Relaxed structures from a DFT study of Sc on Ga's site in Ga2O3 (C2/m)

They can include metastable forms and reference structures, such as a clean host or a free molecule. Learned potentials proposed many of the starting structures, and made any amorphous part.

A periodic cell (Ga31O48Sc), relaxed in r2SCAN:
80
Lattice="7.5168 1.5199 -5.6385 -6.1282 7.5993 -0.0024 4.7396 7.5993 5.6432" pbc="T T T"
O 3.418 6.079 -5.295
Ga 5.293 3.059 -4.597
Ga 5.301 6.089 -4.6
O 7.179 3.133 -4.271
O 1.054 7.519 -4.275
Ga 8.217 4.612 -3.974
Ga 2.095 6.041 -3.974
Sc 2.142 9.126 -3.971
O 4.91 7.622 -3.45
O 4.973 1.524 -3.443
O 4.92 4.58 -3.433
O 2.58 3.043 -2.215
O 2.562 6.085 -2.196
O 8.699 7.608 -2.201
O 2.564 12.164 -2.202
O 2.599 9.124 -2.071
Ga 5.42 4.567 -1.666
Ga -0.68 6.071 -1.676
Ga 5.404 7.606 -1.673
Ga -0.684 9.124 -1.672
Ga 5.402 10.634 -1.672
O 0.309 4.548 -1.377
O 6.418 6.092 -1.389
O 0.303 7.598 -1.374
O 6.414 9.12 -1.387
O 0.3 10.652 -1.377
O 6.414 12.149 -1.383
Ga 2.235 1.514 -1.088
Ga 8.331 6.085 -1.051
Ga 2.212 4.558 -1.046
Ga 2.206 7.593 -0.997
Ga 8.329 9.122 -1.04
Ga 2.201 10.656 -1.002
O 4.091 4.563 -0.351
O -2.008 6.058 -0.37
O -2.01 9.144 -0.367
O 4.085 13.672 -0.359
O 4.101 7.591 -0.331
O 10.223 9.12 -0.349
O 4.096 10.649 -0.332
O -3.996 7.599 0.223
O 2.032 3.041 0.348
O 8.158 7.601 0.341
O 2.033 6.077 0.362
O 2.03 9.125 0.402
O 8.154 10.635 0.356
O 2.027 12.167 0.358
Ga -2.176 7.6 1
Ga -2.216 10.638 1.041
Ga 3.905 15.185 1.042
Ga 3.922 6.077 1.054
Ga 3.917 9.121 1.065
Ga 3.92 12.156 1.051
O -0.31 4.597 1.382
O 5.826 6.071 1.369
O -0.295 7.612 1.377
O 5.823 9.115 1.371
O -0.311 10.641 1.382
O 5.826 12.139 1.378
Ga 6.818 7.593 1.634
Ga 0.705 6.1 1.671
Ga 0.692 9.132 1.686
Ga 6.823 10.626 1.662
Ga 0.693 12.156 1.661
O 3.555 4.556 2.207
O 3.56 7.593 2.213
O -2.601 9.102 2.188
O 3.562 10.641 2.219
O 3.546 13.667 2.206
O 1.175 12.145 3.427
O 1.211 15.196 3.381
O 1.173 9.12 3.45
Ga 4.039 7.593 3.981
Ga 4.042 10.63 3.99
Ga -2.09 12.158 3.978
O 5.049 9.11 4.262
O -1.079 13.676 4.255
Ga 0.804 10.639 4.599
Ga 0.848 13.679 4.551
O 2.694 10.646 5.284

A periodic cell (Ga31O48Sc, charge +2), relaxed in r2SCAN:
80
Lattice="7.5168 1.5199 -5.6385 -6.1282 7.5993 -0.0024 4.7396 7.5993 5.6432" pbc="T T T"
O 3.405 6.083 -5.31
Ga 5.345 3.055 -4.597
Ga 5.262 6.092 -4.629
O 7.22 3.178 -4.286
Ga 2.252 6.137 -3.868
Sc 2.757 9.794 -3.925
O 1.658 7.987 -3.698
O 4.912 4.58 -3.451
O 4.86 7.658 -3.487
O 5.017 1.518 -3.427
O 2.178 8.612 -2.438
O 2.59 3.007 -2.238
O 8.73 7.605 -2.173
O 2.528 12.116 -2.223
O 2.595 5.966 -2.099
Ga 5.369 4.551 -1.677
Ga -0.666 6.005 -1.665
Ga 5.386 7.582 -1.713
Ga -0.614 9.077 -1.665
Ga 5.412 10.601 -1.69
Ga 5.421 13.649 -1.639
O 0.303 4.478 -1.364
O 6.396 6.068 -1.403
O 6.41 9.093 -1.418
O 0.309 10.65 -1.387
O 6.409 12.108 -1.409
Ga 2.26 1.452 -1.207
O 0.251 7.516 -1.22
Ga 8.306 6.102 -1.054
Ga 8.318 9.141 -1.05
Ga 2.193 4.448 -1.019
Ga 2.148 7.427 -0.91
Ga 2.097 10.802 -0.833
O -2.022 6.021 -0.406
O 4.05 7.617 -0.383
O -1.987 9.137 -0.381
O 4.016 10.625 -0.439
O 4.072 4.513 -0.328
O 10.232 9.084 -0.311
O 4.081 13.703 -0.327
O -3.968 7.584 0.105
O 8.095 7.609 0.319
O 2.01 9.138 0.283
O 8.176 10.624 0.345
O 1.997 2.96 0.414
O 2.026 6.013 0.427
O 2.02 12.246 0.415
Ga -2.086 7.545 0.875
Ga 3.916 9.117 1.018
Ga -2.223 10.616 1.031
Ga 3.749 15.248 1.036
Ga 3.896 6.039 1.081
Ga 3.984 12.211 1.058
O 5.807 9.188 1.315
O -0.377 4.724 1.391
O 5.774 6.081 1.36
O -0.288 7.66 1.441
O -0.315 10.633 1.375
O 5.892 12.271 1.37
Ga 0.577 3.24 1.645
Ga 6.728 7.63 1.582
Ga 6.829 10.697 1.634
Ga 0.708 6.159 1.724
Ga 0.733 9.163 1.681
Ga 0.634 12.18 1.688
O 3.558 4.51 2.231
O 3.55 7.598 2.198
O -2.735 9.009 2.177
O 3.575 10.669 2.154
O 3.708 13.75 2.19
O 1.212 15.147 3.289
O 1.228 9.121 3.437
O 1.164 12.14 3.427
Ga 4.035 7.569 3.988
Ga 4.019 10.579 3.951
O 5.056 9.081 4.204
O -1.122 13.648 4.372
Ga 0.822 13.671 4.521
Ga 0.806 10.624 4.602
O 2.695 10.641 5.271

A periodic cell (Ga31O48Sc), relaxed in r2SCAN:
80
Lattice="7.5168 1.5199 -5.6385 -6.1282 7.5993 -0.0024 4.7396 7.5993 5.6432" pbc="T T T"
O 3.421 6.073 -5.287
Ga 5.305 3.031 -4.6
Ga 5.316 6.048 -4.598
O 7.209 3.051 -4.266
O 1.074 7.584 -4.267
Ga 8.222 4.561 -3.975
Ga 2.086 6.074 -3.984
Ga 2.05 9.114 -3.993
O 4.947 1.513 -3.446
O 4.947 4.538 -3.435
O 4.923 7.497 -3.376
O 2.556 3.044 -2.214
O 2.549 6.078 -2.209
O 8.714 7.589 -2.183
O 2.564 9.112 -2.224
O 2.564 12.158 -2.204
Ga 5.434 4.546 -1.667
Ga -0.702 6.064 -1.677
Ga -0.705 9.12 -1.678
Ga 5.436 7.569 -1.625
Ga 5.437 10.661 -1.627
O 0.299 4.551 -1.379
O 6.437 6.057 -1.354
O 0.282 7.594 -1.37
O 6.422 9.115 -1.407
O 0.307 10.629 -1.385
O 6.433 12.175 -1.357
Ga 2.197 1.527 -1.054
Ga 2.207 4.56 -1.053
Ga 2.199 7.597 -1.057
Ga 2.212 10.634 -1.058
Ga 8.338 6.071 -1.034
Ga 8.334 9.119 -1.045
O 4.1 4.57 -0.361
O -2.043 6.009 -0.39
O -2.043 9.186 -0.392
O 4.093 13.67 -0.352
O 4.09 7.602 -0.346
O 10.222 9.116 -0.35
O 4.094 10.638 -0.344
O 2.032 3.046 0.35
O 2.051 6.073 0.34
O -4.178 7.598 0.308
O 2.052 9.126 0.335
O 8.159 7.6 0.353
O 8.156 10.633 0.352
O 2.035 12.152 0.352
Ga 3.931 6.091 1.04
Ga 3.929 9.122 1.046
Ga -2.2 10.67 1.031
Ga 3.915 12.153 1.047
Ga 3.915 15.191 1.04
Sc -2.195 7.598 1.09
O -0.288 4.567 1.385
O 5.835 6.089 1.377
O -0.184 7.602 1.406
O 5.835 9.118 1.363
O -0.288 10.636 1.374
O 5.822 12.156 1.375
Ga 0.761 6.06 1.678
Ga 6.838 7.604 1.671
Ga 0.761 9.145 1.675
Ga 6.824 10.642 1.661
Ga 0.699 12.164 1.657
O 3.56 4.58 2.197
O 3.553 7.605 2.203
O 3.553 10.635 2.207
O 3.55 13.673 2.198
O -2.592 9.221 2.259
O 1.167 12.153 3.429
O 1.184 15.199 3.437
O 1.194 9.127 3.453
Ga 4.035 7.597 3.976
Ga 4.034 10.637 3.979
Ga -2.099 12.158 3.969
O 5.031 9.119 4.25
O -1.1 13.674 4.251
Ga 0.819 10.644 4.599
Ga 0.808 13.67 4.586
O 2.705 10.628 5.291

A periodic cell (Ga31O48Sc, charge +2), relaxed in r2SCAN:
80
Lattice="7.5168 1.5199 -5.6385 -6.1282 7.5993 -0.0024 4.7396 7.5993 5.6432" pbc="T T T"
O 3.459 6.082 -5.278
Ga 5.402 5.882 -4.828
Ga 5.332 3.002 -4.619
O 7.23 3.07 -4.291
O 1.094 7.585 -4.304
Ga 8.237 4.572 -3.973
Ga 2.074 6.064 -4.012
Ga 2.082 9.12 -4.023
O 4.956 4.593 -3.507
O 4.976 1.514 -3.446
O 4.718 8.364 -3.079
O 4.714 9.879 -3.086
O 2.569 3.056 -2.206
O 2.524 6.13 -2.231
O 8.798 7.567 -2.171
O 2.255 9.12 -2.191
O 2.61 12.154 -2.211
Ga 5.437 4.64 -1.751
Ga -0.687 6.025 -1.721
Ga -0.606 9.179 -1.722
O 6.44 6.159 -1.505
Ga 5.486 10.577 -1.462
O 6.402 12.128 -1.471
O 0.299 4.521 -1.366
Ga 5.486 7.689 -1.441
O 0.258 10.742 -1.329
O 0.157 7.578 -1.205
O 6.543 9.131 -1.187
Ga 2.189 1.526 -1.075
Ga 2.195 4.596 -1.102
Ga 8.352 6.074 -1.028
Ga 2.136 7.612 -1.034
Ga 8.429 9.104 -1.034
Ga 2.177 10.654 -1.044
O 4.099 4.689 -0.453
O -2.024 5.901 -0.382
O -1.999 9.287 -0.395
O 4.106 13.639 -0.356
O 4.048 7.641 -0.318
O 10.259 9.102 -0.335
O 4.06 10.615 -0.321
O 2.033 6.073 0.326
O -4.134 7.586 0.275
O 2.007 12.166 0.34
O 2.087 3.017 0.38
O 8.192 7.577 0.367
O 2.016 9.135 0.358
O 8.191 10.655 0.363
Sc -2.015 7.599 0.747
Ga -2.125 10.851 0.794
Ga 3.917 6.14 1.039
Ga 3.916 12.15 1.031
Ga 3.941 15.178 1.029
Ga 3.898 9.125 1.082
O 5.836 6.096 1.322
O 5.84 12.13 1.335
O -0.311 4.59 1.399
O 5.823 9.101 1.431
O -0.35 10.605 1.421
O -0.194 7.582 1.556
Ga 0.804 6.052 1.71
Ga 6.869 7.595 1.683
Ga 0.767 9.14 1.705
Ga 6.85 10.618 1.659
Ga 0.678 12.157 1.653
O 3.563 4.551 2.13
O 3.511 7.603 2.217
O 3.523 10.651 2.191
O 3.571 13.663 2.183
O 1.145 12.139 3.426
O 1.222 9.114 3.461
O 1.241 15.176 3.451
Ga 4.074 10.594 3.919
Ga -2.147 12.128 3.921
Ga 4.043 7.573 3.973
O 5.051 9.086 4.237
O -1.12 13.63 4.201
Ga 0.805 10.612 4.568
Ga 0.756 13.65 4.57
O 2.728 10.55 5.207

A periodic cell (Ga63O96Sc), relaxed in r2SCAN:
160
Lattice="0 -12.1589 0 10.8679 0 5.6456 -2.7772 -6.0795 11.2817" pbc="T T T"
O -0.308 -10.624 1.381
O -0.295 -7.594 1.38
O -0.295 -4.559 1.379
O -0.308 -1.529 1.38
Ga 0.666 -12.155 1.656
Ga 0.705 -9.113 1.665
Ga 0.706 -6.076 1.663
Ga 0.705 -3.039 1.665
O 3.569 -7.583 2.207
O 3.568 -4.576 2.207
O 3.539 -10.544 2.264
O 3.539 -1.615 2.264
O 1.182 -12.16 3.425
O 1.17 -9.117 3.44
O 1.181 -6.08 3.437
O 1.17 -3.042 3.44
Ga 4.047 -10.616 4.021
Ga 4.042 -7.597 3.979
Ga 4.042 -4.567 3.98
Ga 4.048 -1.547 4.02
O 5.035 -12.16 4.241
O 5.052 -9.105 4.292
O 5.043 -6.082 4.272
O 5.052 -3.058 4.292
Ga 0.82 -13.679 4.591
Ga 6.95 -12.16 4.603
Ga 0.82 -10.641 4.591
Ga 6.955 -9.11 4.61
Ga 0.819 -7.599 4.595
Ga 6.951 -6.081 4.602
Ga 0.819 -4.561 4.594
Ga 6.955 -3.051 4.61
O 2.702 -13.678 5.305
O 8.835 -12.159 5.299
O 2.701 -10.64 5.305
O 8.834 -9.114 5.3
O 2.707 -7.601 5.287
O 8.834 -6.08 5.296
O 2.707 -4.557 5.287
O 8.834 -3.046 5.3
O 0.647 -12.159 5.992
O 6.771 -10.642 6.002
O 0.648 -9.119 5.994
O 6.779 -7.596 6.003
O 0.652 -6.079 5.992
O 6.78 -4.564 6.003
O 0.647 -3.039 5.994
O 6.771 -1.518 6.002
Ga 2.527 -12.159 6.7
Ga 8.656 -10.636 6.695
Ga 2.53 -9.118 6.693
Ga 8.666 -7.598 6.697
Ga 2.537 -6.079 6.684
Ga 8.666 -4.562 6.697
Ga 2.53 -3.039 6.693
Ga 8.656 -1.522 6.696
O -1.688 -13.674 7.011
O 4.441 -12.156 7.012
O -1.687 -10.638 7.011
O 4.441 -9.117 7.024
O -1.678 -7.593 7.014
O 4.443 -6.076 7.02
O -1.679 -4.559 7.014
O 4.441 -3.035 7.024
Ga -0.69 -15.192 7.298
Ga 5.439 -13.674 7.311
Ga -0.689 -12.155 7.301
Ga 5.439 -10.636 7.311
Ga -0.689 -9.119 7.298
Ga 5.44 -7.596 7.305
Ga -0.677 -6.075 7.304
Ga 5.44 -4.556 7.305
O 2.174 -7.598 7.842
O 2.174 -4.56 7.842
O 2.17 -13.68 7.855
O 8.303 -12.159 7.853
O 2.17 -10.638 7.855
O 8.296 -9.117 7.854
O 8.303 -6.08 7.854
O 8.296 -3.043 7.853
O -0.226 -15.189 9.07
O 5.923 -13.677 9.079
O -0.214 -12.158 9.074
O 5.923 -10.643 9.079
O -0.226 -9.127 9.07
O 5.915 -7.598 9.078
O -0.205 -6.077 9.076
O 5.915 -4.562 9.078
Ga 2.655 -13.683 9.625
Ga 8.779 -12.164 9.626
Ga 2.655 -10.643 9.625
Ga 8.786 -9.125 9.622
Ga 2.654 -7.613 9.613
Ga 8.782 -6.084 9.624
Ga 2.653 -4.551 9.613
Ga 8.786 -3.043 9.622
O 3.659 -15.197 9.907
O 9.78 -13.68 9.909
O 3.653 -12.162 9.906
O 9.78 -10.646 9.909
O 3.658 -9.126 9.907
O 9.779 -7.603 9.912
O 3.636 -6.082 9.921
O 9.779 -4.564 9.912
Ga -0.586 -16.709 10.226
Ga 5.567 -15.198 10.234
Ga -0.577 -13.676 10.233
Ga 5.56 -12.16 10.24
Ga -0.576 -10.641 10.233
Ga 5.567 -9.122 10.234
Ga -0.584 -7.606 10.226
Ga 5.556 -6.08 10.238
O 1.308 -16.655 10.898
O 7.453 -15.196 10.93
O 1.317 -13.669 10.929
O 7.445 -12.16 10.933
O 1.317 -10.65 10.929
O 7.453 -9.124 10.93
O 1.308 -7.663 10.898
O 7.448 -6.081 10.93
O -0.746 -15.19 11.634
O 5.39 -13.679 11.636
O -0.743 -12.158 11.631
O 5.39 -10.64 11.636
O -0.745 -9.126 11.634
O 5.408 -7.61 11.629
O -0.817 -6.078 11.597
O 5.408 -4.551 11.629
Ga 1.15 -15.169 12.323
Ga 7.274 -13.678 12.33
Ga 1.148 -12.159 12.324
Ga 7.274 -10.641 12.331
Ga 1.15 -9.149 12.324
Ga 7.288 -7.6 12.326
Ga 7.287 -4.561 12.326
Sc 1.16 -6.079 12.377
O 3.067 -15.202 12.668
O 3.06 -12.157 12.658
O 3.067 -9.114 12.668
O 3.163 -6.079 12.695
Ga 4.059 -13.674 12.949
Ga 4.059 -10.64 12.949
Ga 4.112 -16.696 12.965
Ga 4.113 -7.621 12.965
O 6.91 -15.201 13.485
O 6.912 -12.16 13.49
O 6.91 -9.119 13.486
O 6.911 -6.081 13.486
O 4.55 -16.709 14.744
O 4.537 -13.677 14.723
O 4.537 -10.643 14.723
O 4.55 -7.611 14.744
Ga 7.38 -15.198 15.261
Ga 7.385 -12.162 15.264
Ga 7.381 -9.127 15.262
Ga 7.386 -6.083 15.264
O 8.376 -16.715 15.538
O 8.382 -13.681 15.55
O 8.382 -10.643 15.55
O 8.377 -7.608 15.539

A periodic cell (Ga31O48Sc), relaxed in HSE06:
80
Lattice="7.5168 1.5199 -5.6385 -6.1282 7.5993 -0.0024 4.7396 7.5993 5.6432" pbc="T T T"
O 3.425 6.074 -5.278
Ga 5.309 3.029 -4.601
Ga 5.324 6.048 -4.594
O 7.216 3.048 -4.267
O 1.083 7.584 -4.266
Ga 8.22 4.556 -3.975
Ga 2.087 6.073 -3.981
Ga 2.049 9.115 -3.993
O 4.968 1.51 -3.446
O 4.966 4.536 -3.437
O 4.945 7.513 -3.388
O 2.537 3.045 -2.211
O 2.53 6.079 -2.204
O 8.695 7.587 -2.182
O 2.545 9.111 -2.223
O 2.548 12.155 -2.203
Ga 5.438 4.55 -1.668
Ga -0.703 6.066 -1.675
Ga -0.703 9.125 -1.676
Ga 5.438 7.571 -1.631
Ga 5.438 10.662 -1.634
O 0.289 4.554 -1.378
O 6.432 6.061 -1.353
O 0.27 7.597 -1.366
O 6.413 9.117 -1.408
O 0.3 10.633 -1.383
O 6.427 12.174 -1.356
Ga 2.185 1.528 -1.055
Ga 2.201 4.559 -1.05
Ga 2.192 7.598 -1.052
Ga 2.207 10.633 -1.057
Ga 8.335 6.068 -1.035
Ga 8.328 9.118 -1.047
O 4.1 4.567 -0.366
O -2.048 6.02 -0.39
O 4.09 7.601 -0.355
O 10.22 9.115 -0.358
O -2.048 9.176 -0.393
O 4.095 10.639 -0.353
O 4.093 13.669 -0.362
O 2.052 6.071 0.349
O -4.157 7.597 0.322
O 2.053 9.128 0.344
O 2.034 3.045 0.357
O 8.162 7.6 0.36
O 8.157 10.631 0.359
O 2.039 12.153 0.361
Ga 3.936 6.093 1.039
Ga 3.933 9.121 1.044
Ga -2.196 10.67 1.035
Ga 3.923 12.155 1.047
Ga 3.921 15.188 1.038
Sc -2.184 7.597 1.084
O -0.276 4.566 1.384
O 5.842 6.086 1.376
O -0.195 7.599 1.404
O 5.842 9.117 1.362
O -0.28 10.631 1.373
O 5.832 12.155 1.377
Ga 0.755 6.064 1.678
Ga 6.834 7.602 1.67
Ga 0.754 9.135 1.674
Ga 6.823 10.639 1.662
Ga 0.696 12.161 1.657
O 3.58 4.582 2.195
O 3.569 7.606 2.202
O -2.572 9.204 2.246
O 3.569 10.636 2.204
O 3.569 13.673 2.198
O 1.15 12.154 3.43
O 1.168 15.201 3.439
O 1.175 9.13 3.453
Ga 4.037 7.6 3.975
Ga 4.033 10.64 3.977
Ga -2.093 12.16 3.967
O 5.02 9.123 4.25
O -1.108 13.677 4.253
Ga 0.814 10.646 4.601
Ga 0.799 13.671 4.584
O 2.703 10.633 5.287

A periodic cell (Ga31O48Sc, charge +2), relaxed in HSE06:
80
Lattice="7.5168 1.5199 -5.6385 -6.1282 7.5993 -0.0024 4.7396 7.5993 5.6432" pbc="T T T"
O 3.464 6.083 -5.277
Ga 5.412 5.872 -4.852
Ga 5.333 2.992 -4.617
O 7.237 3.063 -4.295
O 1.104 7.589 -4.306
Ga 8.233 4.569 -3.976
Ga 2.08 6.068 -4.016
Ga 2.08 9.121 -4.008
O 4.982 4.592 -3.519
O 4.993 1.511 -3.45
O 4.745 8.381 -3.065
O 4.742 9.857 -3.071
O 2.543 3.056 -2.196
O 2.504 6.132 -2.229
O 8.762 7.569 -2.177
O 2.286 9.119 -2.183
O 2.577 12.153 -2.21
Ga 5.448 4.639 -1.764
Ga -0.68 6.034 -1.719
Ga -0.626 9.173 -1.719
O 6.428 6.154 -1.486
O 6.389 12.119 -1.469
O 0.296 4.53 -1.368
Ga 5.493 7.684 -1.434
Ga 5.488 10.569 -1.448
O 0.251 10.727 -1.353
O 0.161 7.587 -1.233
O 6.542 9.127 -1.178
Ga 2.172 1.526 -1.068
Ga 2.188 4.607 -1.104
Ga 8.353 6.071 -1.03
Ga 2.137 7.616 -1.03
Ga 8.424 9.1 -1.032
Ga 2.168 10.654 -1.044
O 4.103 4.682 -0.466
O -2.016 5.92 -0.373
O -2.003 9.269 -0.379
O 4.108 13.636 -0.37
O 4.057 7.639 -0.311
O 10.251 9.1 -0.344
O 4.059 10.616 -0.321
O 2.039 6.078 0.337
O -4.13 7.584 0.288
O 2.008 12.163 0.345
O 2.089 3.02 0.39
O 8.198 7.569 0.378
O 2.015 9.134 0.365
O 8.194 10.662 0.37
Sc -2.039 7.599 0.765
Ga -2.121 10.862 0.777
Ga 3.924 12.151 1.028
Ga 3.948 15.171 1.034
Ga 3.922 6.15 1.053
Ga 3.901 9.128 1.087
O 5.842 6.1 1.333
O 5.852 12.136 1.336
O -0.304 4.583 1.389
O 5.835 9.107 1.425
O -0.344 10.611 1.404
O -0.205 7.583 1.509
Ga 0.672 12.158 1.648
Ga 0.782 6.055 1.701
Ga 6.866 7.599 1.684
Ga 0.748 9.134 1.695
Ga 6.85 10.625 1.663
O 3.587 4.557 2.126
O 3.531 7.611 2.225
O 3.549 10.653 2.191
O 3.597 13.657 2.182
O 1.118 12.138 3.427
O 1.195 9.113 3.454
O 1.215 15.179 3.456
Ga 4.086 10.602 3.917
Ga -2.136 12.124 3.915
Ga 4.048 7.574 3.979
O 5.041 9.09 4.242
O -1.129 13.63 4.211
Ga 0.79 10.606 4.56
Ga 0.744 13.651 4.572
O 2.729 10.552 5.19

A periodic cell (Ga31O48Sc, charge +2), relaxed in DD-RSH-CAM:
80
Lattice="7.5168 1.5199 -5.6385 -6.1282 7.5993 -0.0024 4.7396 7.5993 5.6432" pbc="T T T"
O 3.471 6.082 -5.271
Ga 5.419 5.863 -4.874
Ga 5.339 2.991 -4.623
O 7.245 3.059 -4.303
O 1.111 7.59 -4.315
Ga 8.226 4.568 -3.978
Ga 2.075 6.069 -4.02
Ga 2.071 9.12 -3.998
O 5.028 1.509 -3.457
O 5.027 4.588 -3.529
O 4.783 8.392 -3.034
O 4.782 9.835 -3.04
O 2.506 3.057 -2.194
O 2.466 6.134 -2.227
O 8.713 7.569 -2.178
O 2.297 9.122 -2.18
O 2.529 12.155 -2.206
Ga 5.459 4.633 -1.769
Ga -0.67 6.038 -1.717
Ga -0.636 9.172 -1.715
O 6.419 6.149 -1.463
O 6.382 12.115 -1.46
O 0.291 4.533 -1.36
Ga 5.498 7.682 -1.41
Ga 5.492 10.562 -1.424
O 0.249 10.718 -1.358
O 0.17 7.593 -1.263
O 6.54 9.123 -1.152
Ga 2.159 1.53 -1.065
Ga 2.181 4.611 -1.104
Ga 8.349 6.071 -1.025
Ga 2.136 7.622 -1.025
Ga 8.417 9.098 -1.03
Ga 2.162 10.654 -1.037
O 4.098 4.675 -0.489
O -2.021 5.921 -0.385
O 10.24 9.103 -0.354
O -2.017 9.266 -0.386
O 4.101 13.635 -0.387
O 4.053 7.639 -0.305
O 4.054 10.62 -0.319
O 2.048 6.079 0.344
O -4.133 7.583 0.296
O 2.094 3.025 0.401
O 8.207 7.566 0.389
O 2.021 9.136 0.374
O 8.203 10.662 0.378
O 2.015 12.16 0.356
Sc -2.058 7.594 0.779
Ga -2.115 10.874 0.758
Ga 3.931 12.152 1.024
Ga 3.954 15.17 1.028
Ga 3.925 6.156 1.053
Ga 3.903 9.13 1.089
O 5.845 6.104 1.332
O 5.862 12.136 1.325
O -0.298 4.583 1.377
O 5.843 9.109 1.42
O -0.337 10.614 1.384
O -0.196 7.583 1.472
Ga 0.666 12.162 1.644
Ga 0.773 6.059 1.693
Ga 6.862 7.6 1.685
Ga 0.736 9.132 1.687
Ga 6.849 10.626 1.661
O 3.627 4.564 2.12
O 3.568 7.615 2.228
O 3.591 10.654 2.189
O 3.639 13.658 2.177
O 1.078 12.134 3.426
O 1.147 9.11 3.451
O 1.176 15.179 3.463
Ga 4.095 10.605 3.917
Ga -2.125 12.122 3.913
Ga 4.051 7.575 3.984
O -1.139 13.632 4.224
O 5.034 9.091 4.253
Ga 0.783 10.602 4.559
Ga 0.732 13.645 4.571
O 2.724 10.554 5.17

A periodic cell (Ga31O48Sc), relaxed in DD-RSH-CAM:
80
Lattice="7.5168 1.5199 -5.6385 -6.1282 7.5993 -0.0024 4.7396 7.5993 5.6432" pbc="T T T"
O 3.431 6.073 -5.268
Ga 5.317 3.028 -4.608
Ga 5.331 6.045 -4.6
O 7.222 3.047 -4.276
O 1.09 7.584 -4.275
Ga 8.215 4.554 -3.978
Ga 2.082 6.073 -3.983
Ga 2.043 9.115 -3.995
O 5.01 1.51 -3.45
O 5.008 4.535 -3.44
O 4.986 7.512 -3.393
O 2.497 3.046 -2.207
O 2.49 6.08 -2.199
O 8.655 7.585 -2.178
O 2.503 9.11 -2.217
O 2.509 12.153 -2.199
Ga 5.444 4.552 -1.664
Ga -0.697 6.065 -1.673
Ga -0.697 9.128 -1.674
Ga 5.442 7.571 -1.629
Ga 5.442 10.663 -1.632
O 0.282 4.553 -1.37
O 0.262 7.597 -1.359
O 6.406 9.117 -1.398
O 0.293 10.634 -1.374
O 6.425 6.062 -1.344
O 6.42 12.174 -1.346
Ga 2.176 1.529 -1.051
Ga 2.192 4.56 -1.043
Ga 8.328 6.066 -1.029
Ga 2.184 7.599 -1.043
Ga 8.321 9.117 -1.041
Ga 2.2 10.634 -1.049
O 4.093 4.567 -0.376
O -2.057 6.015 -0.404
O 4.084 7.6 -0.365
O 10.213 9.115 -0.368
O -2.057 9.182 -0.407
O 4.088 10.639 -0.362
O 4.085 13.669 -0.373
O -4.153 7.597 0.331
O 2.041 3.045 0.367
O 2.061 6.07 0.361
O 8.17 7.599 0.371
O 2.061 9.129 0.356
O 8.165 10.631 0.37
O 2.047 12.154 0.373
Ga 3.943 6.092 1.033
Ga 3.94 9.12 1.037
Ga -2.189 10.673 1.03
Ga 3.932 12.156 1.04
Ga 3.93 15.188 1.031
Sc -2.175 7.598 1.064
O -0.269 4.564 1.375
O 5.849 6.087 1.368
O -0.185 7.598 1.4
O 5.848 9.117 1.355
O -0.272 10.632 1.365
O 5.84 12.155 1.369
Ga 0.75 6.063 1.676
Ga 6.829 7.602 1.666
Ga 0.748 9.135 1.672
Ga 6.819 10.639 1.66
Ga 0.691 12.162 1.654
O 3.621 4.583 2.193
O 3.61 7.606 2.198
O -2.531 9.205 2.242
O 3.611 10.636 2.199
O 3.611 13.673 2.194
O 1.109 12.154 3.433
O 1.126 15.201 3.441
O 1.134 9.13 3.457
Ga 4.041 7.6 3.978
Ga 4.038 10.64 3.98
Ga -2.087 12.16 3.971
O 5.012 9.123 4.259
O -1.117 13.678 4.261
Ga 0.806 10.646 4.608
Ga 0.789 13.67 4.589
O 2.695 10.632 5.276

A periodic cell (Ga31O48Sc, charge +1, net moment 1 μB), relaxed in HSE06:
80
Lattice="7.5168 1.5199 -5.6385 -6.1282 7.5993 -0.0024 4.7396 7.5993 5.6432" pbc="T T T"
O 3.415 6.079 -5.272
Ga 5.303 3.031 -4.599
Ga 5.309 6.039 -4.589
O 7.203 3.048 -4.267
O 1.049 7.579 -4.185
Ga 8.211 4.551 -3.98
Ga 2.078 6.073 -3.982
Ga 2.017 9.113 -3.985
O 4.976 1.498 -3.426
O 4.963 4.535 -3.43
O 4.974 7.513 -3.382
O 2.536 3.05 -2.214
O 2.493 6.096 -2.194
O 8.665 7.604 -2.216
O 2.51 9.101 -2.212
O 2.546 12.151 -2.21
Ga 5.443 4.553 -1.663
Ga -0.751 6.026 -1.658
Ga -0.751 9.166 -1.658
Ga 5.474 7.569 -1.627
Ga 5.445 10.668 -1.627
O 6.441 9.124 -1.484
O 0.284 4.555 -1.367
O 0.299 10.63 -1.372
O 6.431 12.177 -1.354
O 6.445 6.054 -1.349
Ga 2.166 1.538 -1.062
Ga 2.203 4.557 -1.052
O 0.222 7.597 -1.143
Ga 2.214 10.641 -1.053
Ga 8.342 6.066 -1.047
Ga 2.286 7.601 -1.027
Ga 8.335 9.118 -1.044
O 4.103 4.569 -0.364
O -2.075 6.017 -0.382
O 10.215 9.112 -0.356
O -2.075 9.182 -0.385
O 4.105 10.637 -0.352
O 4.086 13.675 -0.361
O 4.132 7.603 -0.349
O 2.084 6.075 0.342
O -4.193 7.595 0.33
O 2.086 9.125 0.337
O 2.029 3.05 0.357
O 8.164 7.601 0.351
O 8.163 10.629 0.35
O 2.049 12.148 0.362
Ga -2.201 10.679 1.041
Ga 3.926 12.153 1.05
Ga 3.91 15.188 1.029
Ga 3.965 6.085 1.05
Sc -2.268 7.598 1.076
O -0.134 7.599 1.129
Ga 3.963 9.129 1.059
O 5.866 9.118 1.341
O -0.284 4.563 1.371
O 5.858 6.086 1.387
O -0.277 10.636 1.363
O 5.83 12.157 1.379
Ga 0.785 6.024 1.643
Ga 0.786 9.172 1.643
Ga 6.847 7.602 1.675
Ga 6.83 10.646 1.658
Ga 0.708 12.162 1.656
O 3.583 4.584 2.203
O 3.589 7.605 2.197
O -2.545 9.204 2.248
O 3.575 10.637 2.207
O 3.577 13.685 2.217
O 1.154 9.109 3.42
O 1.15 12.151 3.431
O 1.157 15.202 3.45
Ga 4.032 7.6 3.974
Ga 4.029 10.638 3.981
Ga -2.092 12.158 3.973
O 5.013 9.123 4.251
O -1.124 13.678 4.288
Ga 0.813 10.641 4.591
Ga 0.778 13.663 4.58
O 2.69 10.627 5.282
